Relaxed structures: Cd6S3Se2Te

A uniaxial stress strained Cd6S3Se2Te along [100]. Positive strain is tensile. Indices refer to the conventional cell of the ordered crystal (Cm). The atoms and the rest of the lattice relaxed, so that the only stress is the imposed one.

Cd6S3Se2Te (Cm), -1% uniaxial strain along [100], relaxed in LDA (VASP):
{"group": "Cm", "cell": {"a": 15.453, "b": 4.23, "c": 10.086, "beta": 105.59}, "sites": [["Cd", "2a", 0.0512, 0, 0.6125], ["Cd", "2a", 0.1252, 0, 0.2239], ["Cd", "2a", 0.2189, 0.5, 0.9475], ["Cd", "2a", 0.2792, 0.5, 0.556], ["Cd", "2a", 0.3816, 0, 0.2904], ["Cd", "2a", 0.4466, 0, 0.8718], ["S", "2a", 0.0718, 0.5, 0.7576], ["S", "2a", 0.2401, 0, 0.092], ["S", "2a", 0.4005, 0.5, 0.4337], ["Se", "2a", 0.1807, 0, 0.4897], ["Se", "2a", 0.3459, 0.5, 0.8188], ["Te", "2a", 0.0125, 0.5, 0.152]]}

Cd6S3Se2Te (Cm), -0.5% uniaxial strain along [100], relaxed in LDA (VASP):
{"group": "Cm", "cell": {"a": 15.531, "b": 4.224, "c": 10.062, "beta": 105.6}, "sites": [["Cd", "2a", 0.0511, 0, 0.612], ["Cd", "2a", 0.1252, 0, 0.2236], ["Cd", "2a", 0.2189, 0.5, 0.9469], ["Cd", "2a", 0.2792, 0.5, 0.5558], ["Cd", "2a", 0.3816, 0, 0.29], ["Cd", "2a", 0.4466, 0, 0.8716], ["S", "2a", 0.0717, 0.5, 0.7579], ["S", "2a", 0.24, 0, 0.0923], ["S", "2a", 0.4005, 0.5, 0.4341], ["Se", "2a", 0.1807, 0, 0.4901], ["Se", "2a", 0.3459, 0.5, 0.8191], ["Te", "2a", 0.0125, 0.5, 0.1525]]}

Cd6S3Se2Te (Cm), +0.5% uniaxial strain along [100], relaxed in LDA (VASP):
{"group": "Cm", "cell": {"a": 15.687, "b": 4.214, "c": 10.013, "beta": 105.63}, "sites": [["Cd", "2a", 0.051, 0, 0.6109], ["Cd", "2a", 0.1253, 0, 0.2231], ["Cd", "2a", 0.2187, 0.5, 0.9457], ["Cd", "2a", 0.2793, 0.5, 0.5554], ["Cd", "2a", 0.3815, 0, 0.289], ["Cd", "2a", 0.4467, 0, 0.8713], ["S", "2a", 0.0715, 0.5, 0.7585], ["S", "2a", 0.2399, 0, 0.0929], ["S", "2a", 0.4005, 0.5, 0.4348], ["Se", "2a", 0.1808, 0, 0.491], ["Se", "2a", 0.3461, 0.5, 0.82], ["Te", "2a", 0.0127, 0.5, 0.1535]]}

Cd6S3Se2Te (Cm), +1% uniaxial strain along [100], relaxed in LDA (VASP):
{"group": "Cm", "cell": {"a": 15.765, "b": 4.209, "c": 9.988, "beta": 105.65}, "sites": [["Cd", "2a", 0.0509, 0, 0.6103], ["Cd", "2a", 0.1253, 0, 0.2229], ["Cd", "2a", 0.2186, 0.5, 0.9451], ["Cd", "2a", 0.2794, 0.5, 0.5552], ["Cd", "2a", 0.3814, 0, 0.2884], ["Cd", "2a", 0.4468, 0, 0.8712], ["S", "2a", 0.0714, 0.5, 0.7587], ["S", "2a", 0.2398, 0, 0.0931], ["S", "2a", 0.4005, 0.5, 0.4351], ["Se", "2a", 0.1809, 0, 0.4915], ["Se", "2a", 0.3462, 0.5, 0.8205], ["Te", "2a", 0.0128, 0.5, 0.154]]}

Cd6S3Se2Te (Cm), +1% uniaxial strain along [100], other dimensions held, relaxed in LDA (VASP):
{"group": "Cm", "cell": {"a": 15.765, "b": 4.219, "c": 10.045, "beta": 105.77}, "sites": [["Cd", "2a", 0.0512, 0, 0.6107], ["Cd", "2a", 0.1253, 0, 0.223], ["Cd", "2a", 0.2189, 0.5, 0.9455], ["Cd", "2a", 0.2794, 0.5, 0.5551], ["Cd", "2a", 0.3817, 0, 0.2887], ["Cd", "2a", 0.4468, 0, 0.8713], ["S", "2a", 0.0713, 0.5, 0.7588], ["S", "2a", 0.2397, 0, 0.0933], ["S", "2a", 0.4004, 0.5, 0.4351], ["Se", "2a", 0.1807, 0, 0.491], ["Se", "2a", 0.346, 0.5, 0.8199], ["Te", "2a", 0.0127, 0.5, 0.1536]]}
